Relaxed structures from a DFT study of F on O's site in Cu2O (Pn-3m)

They can include metastable forms and reference structures, such as a clean host or a free molecule. Learned potentials proposed many of the starting structures, and made any amorphous part.

A periodic cell (36 Cu, 1 F and 17 O atoms, charge -1), relaxed in HSE06:
54
Lattice="0 -4.2466 -8.4931 -8.4931 0 4.2466 -4.2466 8.4931 0" pbc="T T T"
O -3.142 1.154 -7.52
Cu -2.162 0.09 -6.365
Cu -4.219 2.169 -6.407
Cu -6.312 4.308 -6.313
Cu -4.352 -2.182 -6.225
O -9.238 2.894 -5.604
O -5.314 3.121 -5.263
O -1.176 -0.968 -5.218
O -5.482 -1.218 -5.102
Cu -10.43 2.004 -4.441
Cu -8.383 4.078 -4.409
Cu -2.223 2.167 -4.315
Cu -2.226 -2.111 -4.22
Cu -4.338 -0.095 -4.173
Cu -8.505 -0.032 -4.214
Cu -6.419 2.119 -4.163
F -10.72 4.328 -4.173
Cu -4.284 4.278 -4.234
Cu -8.59 -3.819 -3.825
Cu -6.745 -2.007 -3.794
O -3.18 1.01 -3.211
O -7.531 5.246 -3.211
O -7.529 1.094 -3.086
Cu -4.236 2.099 -2.151
Cu -8.684 2.223 -2.161
Cu -6.413 4.206 -2.16
Cu -4.341 -2.158 -2.146
Cu -8.524 -2.077 -2.077
Cu -6.428 0.002 -2.063
Cu -2.061 0.086 -2.044
Cu -11.025 4.674 -1.995
Cu -4.216 6.554 -2.006
O -9.814 3.334 -1.19
O -5.295 3.178 -1.086
O -5.272 -1.023 -1.019
O -5.171 7.687 -0.89
Cu -8.521 4.193 -0.186
Cu -4.221 4.291 -0.051
Cu -4.159 0.042 0.026
Cu -6.306 2.083 0.025
Cu -2.083 2.191 0.043
Cu -10.68 6.402 -0.006
Cu -6.19 6.399 -0.049
Cu -8.526 0.027 0.084
O -7.169 5.045 0.774
O -7.339 1.002 1.119
O -3.173 1.159 1.144
O -11.787 5.396 1.114
Cu -8.209 6.098 1.841
Cu -6.154 -0.172 1.984
Cu -8.444 2.09 2.13
Cu -6.314 4.049 2.097
Cu -10.676 4.292 2.11
O -9.553 3.202 3.103

A periodic cell (36 Cu, 1 F and 17 O atoms, charge +1), relaxed in DD-RSH-CAM:
54
Lattice="0 -4.2466 -8.4931 -8.4931 0 4.2466 -4.2466 8.4931 0" pbc="T T T"
O -3.192 1.084 -7.443
Cu -4.206 -2.123 -6.455
Cu -4.206 2.193 -6.411
Cu -6.327 4.258 -6.432
Cu -2.148 0.039 -6.35
O -5.214 -0.987 -5.426
O -5.232 3.273 -5.357
O -1.12 -1.011 -5.252
O -9.614 3.252 -5.248
Cu -6.274 -2.038 -4.327
Cu -4.212 0.049 -4.294
Cu -6.298 2.181 -4.306
Cu -4.164 4.274 -4.265
Cu -2.166 -2.104 -4.213
Cu -8.435 -0.032 -4.229
Cu -10.66 2.185 -4.211
Cu -8.546 4.285 -4.198
O -7.377 1.099 -3.267
F -7.412 -3.188 -3.196
O -3.204 1.082 -3.164
O -7.456 5.303 -3.161
Cu -4.325 -2.158 -2.152
Cu -6.403 -0.022 -2.208
Cu -2.178 -0.047 -2.153
Cu -4.255 6.29 -2.15
Cu -8.549 -2.07 -2.071
Cu -8.415 2.092 -2.12
Cu -4.261 2.134 -2.111
Cu -6.386 4.24 -2.107
Cu -10.516 4.186 -2.042
O -5.41 -1.107 -1.129
O -5.314 3.188 -1.054
O -5.39 7.321 -1.146
O -9.449 3.098 -0.988
Cu -4.31 -0.06 -0.064
Cu -4.341 8.407 -0.063
Cu -8.511 0.021 0.039
Cu -2.094 2.033 0.027
Cu -6.364 2.133 0.018
Cu -4.25 4.261 -0.011
Cu -10.644 6.312 -0.034
Cu -6.449 6.342 -0.016
Cu -10.572 2.092 0.05
Cu -8.471 4.23 0.073
O -3.211 0.974 1.006
O -7.426 1.077 1.085
O -11.601 5.256 1.101
O -7.498 5.369 1.129
Cu -6.352 4.316 2.096
Cu -6.406 0.051 2.18
Cu -8.458 2.088 2.197
Cu -10.555 4.184 2.184
Cu -8.553 6.43 2.184
O -9.508 3.116 3.278

A periodic cell (36 Cu, 1 F and 17 O atoms, net moment 1 μB), relaxed in DD-RSH-CAM:
54
Lattice="0 -4.2466 -8.4931 -8.4931 0 4.2466 -4.2466 8.4931 0" pbc="T T T"
Cu -0.173 -3.905 -8.135
O -3.156 1.125 -7.493
Cu -2.167 0.066 -6.357
Cu -4.217 2.173 -6.409
Cu -6.298 4.31 -6.37
Cu -4.296 -2.154 -6.274
O -9.334 2.981 -5.515
O -5.302 3.185 -5.307
O -5.397 -1.167 -5.172
O -1.174 -0.963 -5.21
Cu -10.485 2.043 -4.376
Cu -8.415 4.128 -4.366
Cu -2.176 2.157 -4.285
Cu -4.26 4.293 -4.251
Cu -2.196 -2.106 -4.206
Cu -8.481 -0.053 -4.197
Cu -4.3 -0.04 -4.206
Cu -6.391 2.128 -4.233
F -10.842 4.44 -4.063
Cu -6.697 -1.954 -3.877
O -3.189 1.05 -3.193
O -7.497 5.255 -3.205
O -7.473 1.071 -3.143
Cu -6.383 4.218 -2.156
Cu -8.509 -2.09 -2.085
Cu -6.42 -0.02 -2.097
Cu -2.098 0.046 -2.079
Cu -4.242 2.115 -2.136
Cu -8.599 2.169 -2.149
Cu -8.556 6.328 -2.148
Cu -4.224 6.478 -2.068
Cu -10.948 4.612 -1.958
O -9.712 3.261 -1.165
O -5.307 -1.061 -1.052
O -5.297 3.178 -1.074
O -5.22 7.58 -0.98
Cu -8.508 4.186 -0.124
Cu -6.261 6.373 -0.064
Cu -4.226 0.01 0.015
Cu -6.336 2.089 0.005
Cu -2.098 2.153 0.042
Cu -4.213 4.259 -0.031
Cu -10.675 6.368 -0.048
Cu -8.515 0.034 0.057
O -7.26 5.127 0.877
O -7.37 1.025 1.108
O -3.18 1.102 1.106
O -11.714 5.359 1.087
Cu -8.3 6.183 1.935
Cu -6.232 -0.123 2.036
Cu -6.311 4.124 2.115
Cu -10.619 4.273 2.129
Cu -8.446 2.09 2.16
O -9.537 3.183 3.172

A periodic cell (36 Cu, 1 F and 17 O atoms, charge -1), relaxed in DD-RSH-CAM:
54
Lattice="0 -4.2466 -8.4931 -8.4931 0 4.2466 -4.2466 8.4931 0" pbc="T T T"
O -3.15 1.135 -7.509
Cu -2.169 0.074 -6.359
Cu -4.221 2.158 -6.403
Cu -6.332 4.288 -6.325
Cu -4.33 -2.163 -6.241
O -9.259 2.914 -5.585
O -5.311 3.13 -5.273
O -1.172 -0.97 -5.218
O -5.446 -1.185 -5.127
Cu -10.458 2.036 -4.415
Cu -8.414 4.101 -4.386
Cu -2.207 2.162 -4.294
Cu -2.211 -2.104 -4.207
Cu -4.319 -0.068 -4.186
Cu -8.503 -0.014 -4.227
Cu -6.413 2.111 -4.188
F -10.73 4.337 -4.161
Cu -4.285 4.274 -4.228
Cu -8.59 -3.852 -3.865
Cu -6.718 -2.016 -3.836
O -3.187 1.027 -3.201
O -7.513 5.252 -3.203
O -7.517 1.094 -3.1
Cu -8.513 -2.088 -2.089
Cu -6.422 0.01 -2.067
Cu -2.083 0.071 -2.061
Cu -4.241 2.103 -2.143
Cu -8.658 2.208 -2.147
Cu -6.4 4.218 -2.15
Cu -8.564 6.341 -2.137
Cu -10.996 4.635 -2.009
Cu -4.227 6.529 -2.027
O -9.778 3.307 -1.163
O -5.296 3.176 -1.083
O -5.281 -1.029 -1.027
O -5.202 7.651 -0.926
Cu -8.509 4.184 -0.159
Cu -6.217 6.385 -0.062
Cu -4.182 0.034 0.03
Cu -6.323 2.092 0.015
Cu -2.098 2.185 0.034
Cu -4.225 4.276 -0.04
Cu -10.665 6.399 0.005
Cu -8.525 0.034 0.069
O -7.191 5.067 0.805
O -7.353 1.014 1.11
O -3.178 1.145 1.133
O -11.772 5.385 1.108
Cu -8.231 6.12 1.863
Cu -6.186 -0.148 2.02
Cu -8.444 2.094 2.137
Cu -6.308 4.084 2.105
Cu -10.657 4.29 2.106
O -9.55 3.201 3.118

A periodic cell (36 Cu and 18 O atoms), relaxed in DD-RSH-CAM:
54
Lattice="0 -4.2466 -8.4931 -8.4931 0 4.2466 -4.2466 8.4931 0" pbc="T T T"
O -3.174 1.071 -7.456
Cu -4.226 -2.138 -6.382
Cu -2.126 0.008 -6.382
Cu -4.238 2.121 -6.39
Cu -6.364 4.228 -6.384
O -5.291 -1.091 -5.315
O -1.083 -1.051 -5.299
O -9.52 3.146 -5.349
O -5.309 3.163 -5.321
Cu -2.139 -2.134 -4.251
Cu -8.484 -0.008 -4.267
Cu -4.241 -0.015 -4.253
Cu -10.594 2.111 -4.279
Cu -6.365 2.102 -4.257
Cu -2.128 2.108 -4.26
Cu -8.484 4.217 -4.271
Cu -4.248 4.228 -4.259
Cu -8.492 -4.237 -4.248
Cu -6.373 -2.125 -4.241
O -7.447 -3.168 -3.17
O -7.423 1.043 -3.192
O -3.19 1.057 -3.187
O -7.443 5.287 -3.196
Cu -8.512 -2.112 -2.113
Cu -6.358 -0.011 -2.126
Cu -2.117 -0.003 -2.136
Cu -8.491 2.101 -2.137
Cu -4.25 2.12 -2.127
Cu -10.63 4.245 -2.126
Cu -6.376 4.234 -2.133
Cu -8.495 6.353 -2.133
Cu -4.238 6.363 -2.145
O -5.296 -1.073 -1.066
O -9.563 3.16 -1.088
O -5.31 3.182 -1.068
O -5.286 7.434 -1.085
Cu -8.489 -0.006 0.005
Cu -4.231 -0.009 -0.01
Cu -6.36 2.113 -0.002
Cu -2.112 2.12 -0.021
Cu -8.479 4.214 -0.033
Cu -4.24 4.248 -0.016
Cu -10.604 6.358 -0.007
Cu -6.341 6.353 -0.033
O -3.164 1.054 1.046
O -11.675 5.296 1.043
O -7.396 5.271 1.021
O -7.41 1.045 1.065
Cu -6.341 -0.026 2.107
Cu -8.477 2.11 2.115
Cu -10.61 4.237 2.101
Cu -6.341 4.215 2.099
Cu -8.457 6.332 2.083
O -9.545 3.179 3.159

A periodic cell (36 Cu, 1 F and 17 O atoms, net moment 1 μB), relaxed in DD-RSH-CAM:
54
Lattice="0 -4.2466 -8.4931 -8.4931 0 4.2466 -4.2466 8.4931 0" pbc="T T T"
O -3.153 1.014 -7.384
Cu -2.059 -0.085 -6.368
Cu -4.177 2.148 -6.379
Cu -6.328 4.275 -6.394
Cu -4.266 -2.117 -6.331
Cu -6.391 -0.046 -6.323
O -0.952 -1.162 -5.371
O -5.323 3.128 -5.332
O -9.558 3.199 -5.314
O -5.383 -1.148 -5.231
Cu -8.615 0.055 -4.371
Cu -2.085 -2.13 -4.285
Cu -6.393 2.057 -4.273
Cu -4.264 4.273 -4.339
Cu -4.279 -0.065 -4.241
Cu -10.618 2.132 -4.21
Cu -2.1 2.072 -4.226
Cu -8.585 4.271 -4.193
F -8.24 -2.336 -4.074
Cu -6.179 -2.457 -3.943
Cu -12.431 4.073 -3.869
O -7.481 0.994 -3.23
O -3.205 1.012 -3.193
O -7.419 5.297 -3.212
Cu -6.38 -0.035 -2.163
Cu -2.089 0.042 -2.056
Cu -8.474 2.061 -2.112
Cu -4.261 2.104 -2.141
Cu -10.614 4.248 -2.121
Cu -6.372 4.242 -2.113
Cu -8.481 6.356 -2.129
Cu -4.302 6.502 -2.097
Cu -8.178 -2.431 -1.984
O -5.252 -1.017 -1.068
O -5.319 3.159 -1.059
O -9.478 3.117 -1.001
O -5.239 7.558 -0.93
Cu -2.202 2.225 -0.087
Cu -10.644 6.414 -0.116
Cu -8.508 -0.009 -0.011
Cu -4.18 0.035 0.008
Cu -6.398 2.128 0.037
Cu -8.447 4.239 0.028
Cu -4.255 4.225 0.024
Cu -6.316 6.428 0.038
O -11.823 5.483 0.946
O -7.494 1.081 1.098
O -3.159 1.134 1.082
O -7.382 5.331 1.066
Cu -8.62 2.22 2.041
Cu -10.784 4.405 1.973
Cu -8.491 6.387 2.101
Cu -6.406 0.037 2.155
O -9.758 3.345 2.998

A periodic cell (36 Cu, 1 F and 17 O atoms, atomic moments summing to 1 μB), relaxed in r2SCAN:
54
Lattice="0 -4.2466 -8.4931 -8.4931 0 4.2466 -4.2466 8.4931 0" pbc="T T T"
O -3.116 0.997 -7.415
Cu -1.974 -0.108 -6.447
Cu -4.176 2.114 -6.385
Cu -6.32 4.277 -6.366
Cu -4.309 -2.124 -6.281
O -0.857 -1.191 -5.451
O -5.359 3.069 -5.327
O -9.528 3.197 -5.333
O -5.494 -1.216 -5.178
Cu -8.641 0.109 -4.448
Cu -4.308 4.268 -4.369
Cu -2.003 -2.137 -4.337
Cu -6.428 2.007 -4.252
Cu -2.12 2.049 -4.259
Cu -4.339 -0.129 -4.208
Cu -10.599 2.177 -4.198
Cu -8.525 4.284 -4.199
F -8.37 -2.282 -4.065
Cu -6.214 -2.516 -3.87
Cu -12.285 4.109 -3.862
O -7.496 0.916 -3.207
O -3.21 0.965 -3.215
O -7.339 5.332 -3.221
Cu -10.617 4.259 -2.15
Cu -8.496 6.337 -2.166
Cu -6.359 -0.1 -2.15
Cu -8.506 2.016 -2.107
Cu -4.265 2.06 -2.145
Cu -6.359 4.237 -2.103
Cu -4.336 6.58 -2.063
Cu -8.089 -2.511 -1.996
Cu -2.08 0.102 -1.994
O -5.192 -1.028 -1.031
O -9.525 3.137 -1.049
O -5.328 3.127 -1.044
O -5.183 7.681 -0.843
Cu -2.264 2.293 -0.119
Cu -10.664 6.422 -0.109
Cu -8.495 -0.028 -0.024
Cu -4.119 0.058 0.029
Cu -8.432 4.231 -0.03
Cu -4.237 4.204 0.013
Cu -6.416 2.111 0.063
Cu -6.245 6.475 0.074
O -11.929 5.541 0.931
O -7.351 5.322 1.021
O -7.527 1.084 1.136
O -3.12 1.185 1.118
Cu -10.877 4.445 1.927
Cu -8.688 2.276 1.974
Cu -8.451 6.372 2.093
Cu -6.423 0.056 2.207
Cu -6.429 4.162 2.166
O -9.814 3.401 2.944
